Relaxed structures: Ga5Al3AsSb7

In Ga5Al3AsSb7, one Al atom in 6 (site 2 of 3) was replaced by Si, Cd or Sn. All runs used one cell of 32 atoms, in which the atoms and the lattice relaxed.

Si substituting for Al (site 2 of 3) in Ga5Al3AsSb7 (Pmm2), 1 in 6, relaxed in r2SCAN:
32
Lattice="8.6587 0 0 0 8.7427 0 -4.3293 0 11.9838" pbc="T T T"
Sb 6.494 2.164 1.405
Sb 6.494 6.579 1.405
Sb 2.165 2.135 1.474
Sb 2.165 6.608 1.474
Ga 6.494 0 2.941
Al 2.165 4.371 2.944
Al 6.494 4.371 2.92
Ga 2.165 0 3.046
Sb -0.038 0 4.521
Sb 4.367 0 4.521
Sb -0.009 4.371 4.495
Sb 4.338 4.371 4.495
Ga 0 2.184 6.016
Ga 4.329 2.184 6.016
Ga 0 6.559 6.016
Ga 4.329 6.559 6.016
Sb 2.165 2.141 7.545
Sb 2.165 6.602 7.545
Sb -2.165 2.149 7.572
Sb -2.165 6.594 7.572
Si -2.165 4.371 8.974
Al 2.165 4.371 8.957
Al 2.165 0 9.148
Al -2.165 0 9.186
As 0 0 10.476
As 4.329 0 10.476
Sb -0.028 4.371 10.494
Sb 4.357 4.371 10.494
Ga -0.031 2.063 11.891
Ga 4.36 2.063 11.891
Ga -0.031 6.68 11.891
Ga 4.36 6.68 11.891

Si substituting for Al (site 2 of 3) in Ga5Al3AsSb7 (Pmm2), 1 in 6, relaxed in PBEsol:
32
Lattice="8.6499 0 0 0 8.7321 0 -4.325 0 11.8892" pbc="T T T"
Sb 6.487 2.163 1.386
Sb 6.487 6.569 1.386
Sb 2.162 2.128 1.467
Sb 2.162 6.604 1.467
Ga 6.487 0 2.909
Al 2.162 4.366 2.917
Al 6.487 4.366 2.89
Ga 2.162 0 3.035
Sb -0.045 0 4.488
Sb 4.37 0 4.488
Sb -0.01 4.366 4.458
Sb 4.335 4.366 4.458
Ga -0.001 2.183 5.969
Ga 4.326 2.183 5.969
Ga -0.001 6.549 5.969
Ga 4.326 6.549 5.969
Sb 2.162 2.138 7.484
Sb -2.162 2.151 7.513
Sb -2.162 6.582 7.513
Sb 2.162 6.594 7.484
Si -2.162 4.366 8.907
Al 2.162 4.366 8.89
Al -2.162 0 9.114
Al 2.162 0 9.075
As 0.001 0 10.391
As 4.324 0 10.391
Sb -0.031 4.366 10.418
Sb 4.356 4.366 10.418
Ga -4.29 2.06 11.795
Ga -0.035 2.06 11.795
Ga -4.29 6.673 11.795
Ga -0.035 6.673 11.795

Cd substituting for Al (site 2 of 3) in Ga5Al3AsSb7 (Pmm2), 1 in 6, relaxed in r2SCAN:
32
Lattice="8.6504 0 0 0 8.6989 0 -4.3252 0 12.1111" pbc="T T T"
Sb 2.163 2.144 1.438
Sb 2.163 6.555 1.438
Sb 6.488 2.112 1.508
Sb 6.488 6.587 1.508
Ga 2.163 0 2.963
Al 2.163 4.349 2.971
Al 6.488 4.349 2.989
Ga 6.488 0 3.073
Sb 0.039 0 4.517
Sb 4.286 0 4.517
Sb 0.006 4.349 4.56
Sb 4.319 4.349 4.56
Ga 0.005 2.14 6.065
Ga 4.321 2.14 6.065
Ga 0.005 6.559 6.065
Ga 4.321 6.559 6.065
Sb -2.163 2.077 7.555
Sb 2.163 2.14 7.624
Sb -2.163 6.622 7.555
Sb 2.163 6.559 7.624
Cd -2.163 4.349 9.065
Al 2.163 4.349 9.089
Al -2.163 0 9.214
Al 2.163 0 9.247
As 0 0 10.591
As 4.325 0 10.591
Sb 0.062 4.349 10.688
Sb 4.263 4.349 10.688
Ga 0.027 2.061 12.042
Ga 4.298 2.061 12.042
Ga 0.027 6.638 12.042
Ga 4.298 6.638 12.042

Cd substituting for Al (site 2 of 3) in Ga5Al3AsSb7 (Pmm2), 1 in 6, relaxed in PBEsol:
32
Lattice="8.6319 0 0 0 8.6844 0 -4.3159 0 12.0235" pbc="T T T"
Sb 2.158 2.141 1.424
Sb 2.158 6.543 1.424
Sb 6.474 2.108 1.496
Sb 6.474 6.577 1.496
Ga 2.158 0 2.939
Al 2.158 4.342 2.947
Al 6.474 4.342 2.964
Ga 6.474 0 3.053
Sb 0.04 0 4.486
Sb 4.276 0 4.486
Sb 0.006 4.342 4.531
Sb 4.31 4.342 4.531
Ga 0.004 2.137 6.022
Ga 4.312 2.137 6.022
Ga 0.004 6.547 6.022
Ga 4.312 6.547 6.022
Sb -2.158 2.082 7.507
Sb -2.158 6.603 7.507
Sb 2.158 2.136 7.568
Sb 2.158 6.548 7.568
Cd -2.158 4.342 9.002
Al 2.158 4.342 9.026
Al -2.158 0 9.146
Al 2.158 0 9.181
As -0.001 0 10.514
As 4.317 0 10.514
Sb 0.054 4.342 10.61
Sb 4.262 4.342 10.61
Ga 0.028 2.058 11.952
Ga 4.288 2.058 11.952
Ga 0.028 6.627 11.952
Ga 4.288 6.627 11.952

Sn substituting for Al (site 2 of 3) in Ga5Al3AsSb7 (Pmm2), 1 in 6, relaxed in r2SCAN:
32
Lattice="8.7039 0 0 0 8.7834 0 -4.352 0 12.0788" pbc="T T T"
Sb 6.528 2.147 1.479
Sb 2.176 2.16 1.459
Sb 2.176 6.623 1.459
Sb 6.528 6.637 1.479
Ga 2.176 0 2.992
Ga 6.528 0 3.029
Al 2.176 4.392 2.964
Al 6.528 4.392 2.96
Sb 0.015 0 4.517
Sb 4.337 0 4.517
Sb -0.002 4.392 4.533
Sb 4.354 4.392 4.533
Ga 0.036 2.17 6.029
Ga 4.315 2.17 6.029
Ga 0.036 6.614 6.029
Ga 4.315 6.614 6.029
Sb -2.176 2.01 7.505
Sb -2.176 6.773 7.505
Sb 2.176 2.155 7.613
Sb 2.176 6.629 7.613
Sn -2.176 4.392 9.028
Al 2.176 4.392 9.036
Al 2.176 0 9.222
Al -2.176 0 9.262
As 0.006 0 10.567
As 4.346 0 10.567
Sb 0.107 4.392 10.688
Sb 4.245 4.392 10.688
Ga 0.003 2.055 12.021
Ga 4.349 2.055 12.021
Ga 0.003 6.728 12.021
Ga 4.349 6.728 12.021

Sn substituting for Al (site 2 of 3) in Ga5Al3AsSb7 (Pmm2), 1 in 6, relaxed in PBEsol:
32
Lattice="8.6938 0 0 0 8.7702 0 -4.3469 0 11.9865" pbc="T T T"
Sb 2.173 2.155 1.449
Sb 2.173 6.615 1.449
Sb 6.52 2.143 1.463
Sb 6.52 6.627 1.463
Al 2.173 4.385 2.938
Al 6.52 4.385 2.929
Ga 2.173 0 2.976
Ga 6.52 0 3.004
Sb 0.011 0 4.486
Sb 4.336 0 4.486
Sb -0.003 4.385 4.495
Sb 4.35 4.385 4.495
Ga 0.037 2.17 5.982
Ga 4.31 2.17 5.982
Ga 0.037 6.6 5.982
Ga 4.31 6.6 5.982
Sb -2.173 2.009 7.445
Sb -2.173 6.762 7.445
Sb 2.173 2.151 7.553
Sb 2.173 6.62 7.553
Sn -2.173 4.385 8.964
Al 2.173 4.385 8.968
Al -2.173 0 9.194
Al 2.173 0 9.151
As 0.006 0 10.484
As 4.34 0 10.484
Sb 0.107 4.385 10.617
Sb 4.24 4.385 10.617
Ga 0.001 2.05 11.928
Ga 4.346 2.05 11.928
Ga 0.001 6.72 11.928
Ga 4.346 6.72 11.928
